Relaxed structures: RbO2Cl

In RbO2Cl, a fraction x of the Cl atoms was replaced by I. Every composition used one cell of 16 atoms with 4 of these sites, and the atoms and the lattice relaxed.

RbO2Cl (Cmcm), relaxed in HSE06 (VASP):
{"group": "Cmcm", "cell": {"a": 6.364, "b": 6.668, "c": 7.906}, "sites": [["Cl", "4c", 0, 0.4633, 0.25], ["O", "8g", 0.1984, 0.3277, 0.25], ["Rb", "4a", 0, 0, 0]]}

RbO2Cl (Cmcm), relaxed in PBEsol (VASP):
{"group": "Cmcm", "cell": {"a": 6.256, "b": 6.491, "c": 7.816}, "sites": [["Cl", "4c", 0, 0.4626, 0.25], ["O", "8g", 0.205, 0.3212, 0.25], ["Rb", "4a", 0, 0, 0]]}

Rb4O8ICl3 (Imm2), relaxed in PBEsol (VASP):
{"group": "Imm2", "cell": {"a": 6.36, "b": 15.689, "c": 6.486}, "sites": [["Cl", "2b", 0, 0.5, 0.4608], ["Cl", "4d", 0, 0.2502, 0.5337], ["I", "2a", 0, 0, 0.5024], ["O", "4c", 0.203, 0.5, 0.3194], ["O", "4c", 0.2247, 0, 0.3141], ["O", "8e", 0.2016, 0.2471, 0.6748], ["Rb", "4d", 0, 0.1258, 0.0138], ["Rb", "4d", 0, 0.3728, 0.9876]]}

Rb2O4ICl (C2/m), relaxed in PBEsol (VASP):
{"group": "C2/m", "cell": {"a": 17.009, "b": 6.435, "c": 6.487, "beta": 111.72}, "sites": [["Cl", "4i", 0.125, 0.5, 0.1654], ["I", "4i", 0.1246, 0, 0.6196], ["O", "8j", 0.1203, 0.2217, 0.8037], ["O", "8j", 0.1324, 0.2993, 0.3123], ["Rb", "2a", 0, 0, 0], ["Rb", "2d", 0, 0.5, 0.5], ["Rb", "4i", 0.2496, 0, 0.2213]]}

Rb2O4ICl (C2/m), relaxed in r2SCAN (VASP):
{"group": "C2/m", "cell": {"a": 17.029, "b": 6.528, "c": 6.537, "beta": 111.92}, "sites": [["Cl", "4i", 0.1241, 0.5, 0.1607], ["I", "4i", 0.1266, 0, 0.6233], ["O", "8j", 0.1217, 0.2178, 0.8036], ["O", "8j", 0.1296, 0.3033, 0.3056], ["Rb", "2a", 0, 0, 0], ["Rb", "2d", 0, 0.5, 0.5], ["Rb", "4i", 0.2493, 0, 0.2248]]}

Rb4O8I3Cl (Imm2), relaxed in PBEsol (VASP):
{"group": "Imm2", "cell": {"a": 6.402, "b": 16.132, "c": 6.398}, "sites": [["Cl", "2a", 0, 0, 0.4635], ["I", "2b", 0, 0.5, 0.5051], ["I", "4d", 0, 0.2511, 0.5004], ["O", "4c", 0.2014, 0, 0.32], ["O", "4c", 0.2226, 0.5, 0.314], ["O", "8e", 0.2246, 0.2577, 0.6941], ["Rb", "4d", 0, 0.1237, 0.9838], ["Rb", "4d", 0, 0.3763, 0.0093]]}

Rb4O8I3Cl (Imm2), relaxed in r2SCAN (VASP):
{"group": "Imm2", "cell": {"a": 6.539, "b": 16.078, "c": 6.514}, "sites": [["Cl", "2a", 0, 0, 0.5343], ["I", "2b", 0, 0.5, 0.495], ["I", "4d", 0, 0.2492, 0.4997], ["O", "4c", 0.1963, 0, 0.675], ["O", "4c", 0.2173, 0.5, 0.6811], ["O", "8e", 0.2185, 0.2546, 0.3125], ["Rb", "4d", 0, 0.1239, 0.0138], ["Rb", "4d", 0, 0.3766, 0.9908]]}

RbO2I (Cmcm), relaxed in HSE06 (VASP):
{"group": "Cmcm", "cell": {"a": 6.549, "b": 6.558, "c": 8.318}, "sites": [["I", "4c", 0, 0.4977, 0.75], ["O", "8g", 0.2171, 0.3187, 0.25], ["Rb", "4a", 0, 0, 0]]}

RbO2I (Cmcm), relaxed in PBEsol (VASP):
{"group": "Cmcm", "cell": {"a": 6.366, "b": 6.347, "c": 8.229}, "sites": [["I", "4c", 0, 0.4994, 0.75], ["O", "8g", 0.2256, 0.3041, 0.25], ["Rb", "4a", 0, 0, 0]]}

RbO2I (Cmcm), relaxed in r2SCAN (VASP):
{"group": "Cmcm", "cell": {"a": 6.541, "b": 6.502, "c": 8.197}, "sites": [["I", "4c", 0, 0.4981, 0.75], ["O", "8g", 0.2183, 0.3139, 0.25], ["Rb", "4a", 0, 0, 0]]}
